Relaxed structures: Mg2CdZnO4

In Mg2CdZnO4, one Cd atom in 4 (site 1 of 2) was replaced by Ga or Ag. All runs used one cell of 32 atoms, in which the atoms and the lattice relaxed.

Ga substituting for Cd (site 1 of 2) in Mg2CdZnO4 (Pm), 1 in 4, relaxed in r2SCAN:
32
Lattice="0 6.6564 0 -5.745 3.3282 0.0008 -0.0015 -3.3282 10.6036" pbc="T T T"
Cd -0.969 1.692 0.018
Mg -3.843 3.328 0.029
Cd -0.969 4.965 0.018
O -3.817 6.656 1.973
O -3.821 3.328 2.056
O -0.965 1.652 2.235
O -0.965 5.004 2.235
Mg -4.771 5.018 2.609
Mg -4.771 8.295 2.609
Mg -1.908 3.328 2.707
Mg -1.944 6.656 2.688
O -4.791 1.464 4.619
O -4.791 5.192 4.619
O -2.03 0 4.73
O -1.794 3.328 4.666
Zn -0.957 1.685 5.316
Cd -3.856 3.328 5.328
Zn -0.957 4.972 5.316
Ga -3.842 6.656 5.301
O -3.865 0 7.18
O -0.917 -1.666 7.302
O -0.917 1.666 7.302
O -3.858 3.328 7.494
Zn -1.891 0 7.845
Zn -1.908 3.328 7.903
Mg -4.769 1.653 7.976
Mg -4.769 5.003 7.976
O -2.106 0 9.779
O -4.657 1.641 9.944
O -2.036 3.328 9.852
O -4.657 5.015 9.944
Mg -3.835 3.328 10.55

Ga substituting for Cd (site 1 of 2) in Mg2CdZnO4 (Pm), 1 in 4, relaxed in PBEsol:
32
Lattice="0 6.6581 0 -5.7372 3.3291 0.0003 -0.0007 -3.3291 10.6138" pbc="T T T"
Cd -0.965 1.691 0.022
Mg -3.837 3.329 0.031
Cd -0.965 4.967 0.022
O -3.812 6.658 1.978
O -3.817 3.329 2.056
O -0.963 1.654 2.228
O -0.963 5.005 2.228
Mg -4.763 5.017 2.613
Mg -4.763 8.299 2.613
Mg -1.907 3.329 2.703
Mg -1.938 6.658 2.686
O -4.788 1.473 4.631
O -4.788 5.186 4.631
O -2.015 0 4.734
O -1.792 3.329 4.669
Zn -0.96 1.685 5.324
Cd -3.846 3.329 5.335
Zn -0.96 4.973 5.324
Ga -3.833 6.658 5.31
O -3.855 0 7.193
O -0.927 -1.667 7.306
O -0.927 1.667 7.306
O -3.849 3.329 7.495
Zn -1.889 0 7.855
Zn -1.905 3.329 7.911
Mg -4.767 1.654 7.98
Mg -4.767 5.004 7.98
O -2.091 0 9.79
O -2.022 3.329 9.859
O -4.653 1.643 9.951
O -4.653 5.015 9.951
Mg -3.828 3.329 10.564

Ga substituting for Cd (site 1 of 2) in Mg2CdZnO4 (Pm), 1 in 4, relaxed in HSE06:
32
Lattice="0 6.6676 0 -5.7562 3.3338 0.0004 -0.0008 -3.3338 10.6075" pbc="T T T"
Cd -0.963 1.689 0.019
Mg -3.844 3.334 0.023
Cd -0.963 4.978 0.019
O -3.827 6.668 1.975
O -3.829 3.334 2.054
O -0.966 1.655 2.23
O -0.966 5.012 2.23
Mg -4.781 5.026 2.608
Mg -4.781 8.31 2.608
Mg -1.912 3.334 2.705
Mg -1.948 6.668 2.686
O -4.795 1.47 4.623
O -4.795 5.198 4.623
O -2.042 0 4.729
O -1.811 3.334 4.666
Zn -0.96 1.691 5.314
Cd -3.867 3.334 5.326
Zn -0.96 4.976 5.314
Ga -3.852 6.668 5.299
O -3.872 0 7.179
O -0.92 -1.67 7.306
O -0.92 1.67 7.306
O -3.867 3.334 7.489
Zn -1.895 0 7.859
Zn -1.915 3.334 7.918
Mg -4.781 1.659 7.975
Mg -4.781 5.009 7.975
O -2.092 0 9.803
O -4.666 1.644 9.945
O -2.034 3.334 9.872
O -4.666 5.024 9.945
Mg -3.84 3.334 10.553

Ag substituting for Cd (site 1 of 2) in Mg2CdZnO4 (Pm), 1 in 4, spin-polarized, relaxed in r2SCAN:
32
Lattice="0 6.61 0 -5.7923 3.305 -0.032 0.0592 -3.305 10.7317" pbc="T T T"
Cd -0.976 1.643 0.009
Cd -0.976 4.967 0.009
O -3.823 3.305 1.991
O -3.81 6.61 1.979
O -0.972 1.652 2.187
O -0.972 4.958 2.187
Mg -4.814 4.968 2.555
Mg -4.814 8.252 2.555
Mg -1.925 3.305 2.717
Mg -1.925 6.61 2.74
O -4.958 1.628 4.519
O -4.958 4.982 4.519
O -1.727 0 4.718
O -1.821 3.305 4.707
Zn -0.944 1.667 5.385
Cd -3.885 3.305 5.37
Zn -0.944 4.943 5.385
Ag -3.875 6.61 5.403
O -0.865 -1.657 7.393
O -0.865 1.657 7.393
O -3.84 3.305 7.535
O -3.809 0 7.624
Zn -1.877 0 7.968
Zn -1.886 3.305 7.958
Mg -4.763 1.645 8.097
Mg -4.763 4.965 8.097
O -1.996 0 9.936
O -2.019 3.305 9.91
O -4.648 1.656 10.081
O -4.648 4.954 10.081
Mg -3.782 0 10.683
Mg -3.787 3.305 10.695

Ag substituting for Cd (site 1 of 2) in Mg2CdZnO4 (Pm), 1 in 4, spin-polarized, relaxed in PBEsol:
32
Lattice="0 6.6167 0 -5.7826 3.3083 -0.0353 0.0653 -3.3083 10.7221" pbc="T T T"
Cd -0.97 1.644 0.013
Cd -0.97 4.973 0.013
O -3.817 3.308 1.985
O -3.811 6.617 1.976
O -0.974 1.651 2.184
O -0.974 4.965 2.184
Mg -4.807 4.97 2.556
Mg -4.807 8.264 2.556
Mg -1.925 3.308 2.709
Mg -1.931 6.617 2.735
O -4.947 1.639 4.525
O -4.947 4.978 4.525
O -1.742 0 4.727
O -1.809 3.308 4.704
Zn -0.941 1.669 5.382
Cd -3.869 3.308 5.365
Zn -0.941 4.948 5.382
Ag -3.863 6.617 5.398
O -0.867 -1.659 7.382
O -0.867 1.659 7.382
O -3.821 3.308 7.524
O -3.789 0 7.602
Zn -1.875 3.308 7.95
Zn -1.862 0 7.958
Mg -4.751 1.647 8.075
Mg -4.751 4.97 8.075
O -1.972 0 9.924
O -1.996 3.308 9.902
O -4.635 1.656 10.062
O -4.635 4.96 10.062
Mg -3.768 0 10.67
Mg -3.775 3.308 10.682

Ag substituting for Cd (site 1 of 2) in Mg2CdZnO4 (Pm), 1 in 4, spin-polarized, relaxed in HSE06:
32
Lattice="0 6.6151 0 -5.8111 3.3076 -0.0264 0.0491 -3.3076 10.7261" pbc="T T T"
Cd -0.971 1.644 0.008
Cd -0.971 4.971 0.008
O -3.842 3.308 2.005
O -3.819 6.615 1.978
O -0.97 1.656 2.181
O -0.97 4.959 2.181
Mg -4.83 4.98 2.556
Mg -4.83 8.25 2.556
Mg -1.931 3.308 2.716
Mg -1.924 6.615 2.744
O -4.968 1.596 4.527
O -4.968 5.019 4.527
O -1.738 0 4.708
O -1.855 3.308 4.705
Zn -0.969 1.665 5.379
Cd -3.913 3.308 5.358
Zn -0.969 4.951 5.379
Ag -3.923 6.615 5.392
O -0.872 -1.66 7.397
O -0.872 1.66 7.397
O -3.863 3.308 7.52
O -3.825 0 7.61
Zn -1.889 0 7.977
Zn -1.901 3.308 7.964
Mg -4.784 1.644 8.095
Mg -4.784 4.971 8.095
O -2.027 3.308 9.923
O -2.009 0 9.954
O -4.674 1.657 10.081
O -4.674 4.958 10.081
Mg -3.802 0 10.685
Mg -3.803 3.308 10.69
